Crystal record: YScAlN3 (Pm)

The starting structure is that of ScN (Fm-3m), with 1/3 of the Sc replaced by Al and 1/3 of the Sc replaced by Y in one ordered arrangement.

Structure relaxed by r2SCAN in the program VASP. Also run on that structure: the hybrid HSEsol (VASP). Relaxed separately: PBE (VASP) and the machine-learned potential MACE-MPA-0.

Computing times, on virtual CPUs of a shared server
Method | k-points | One run
r2SCAN (VASP) | 5×9×4 | not given
r2SCAN (GPAW) | 5×9×4 | 18 min on 8 CPUs
PBE (VASP) | 5×9×4 | not given
TPSS (Quantum ESPRESSO) | 5×9×4 | not given
HSEsol (VASP) | 3×5×2 | not given
MACE-MPA-0 | n/a | under 1 s on 1 CPU
One run is the wall time to compute the 12-atom cell from scratch, at fixed geometry with those k-points, plus any analysis of its bands, orbitals and charges, which differs between methods.

Property | r2SCAN | HSEsol | PBE | MACE-MPA-0
Band gap (eV) | 0.99 | 1.57 | 0.67 | n/a
Formation energy (eV/atom) | −1.697 | n/a | −1.430 | −1.463
Volume per atom (Å³) | 11.63 | n/a | 11.77 | 11.82
Bulk modulus (GPa) | n/a | n/a | n/a | 156
Harmonic-mean electron mass (m_e) | 0.354 | n/a | 0.346 | n/a
Harmonic-mean hole mass (m_e) | 0.66 | n/a | 0.76 | n/a

In r2SCAN the gap is direct; the valence edge is mainly N p; the conduction edge is mainly Sc d and Y d.

At 0 K, MACE-MPA-0 finds no imaginary vibration in a supercell of 24 atoms.

The crystal is monoclinic (Pm). Its primitive cell in fractional coordinates:
a, b, c = 5.621, 3.167, 7.846 Å; α, β, γ = 90°, 91.98°, 90°
N 0.3171 0 0.8477
N 0.9796 0 0.4789
N 0.6941 0 0.1692
N 0.8464 0.5 0.8548
N 0.4646 0.5 0.5165
N 0.1386 0.5 0.1514
Al 0.0038 0 0.0009
Al 0.8662 0.5 0.3101
Sc 0.5134 0.5 0.0023
Sc 0.1674 0.5 0.6737
Y 0.6745 0 0.6674
Y 0.3344 0 0.3273

Y has 6 N at 2.27 to 2.50 Å; Sc has 6 N at 2.11 to 2.45 Å.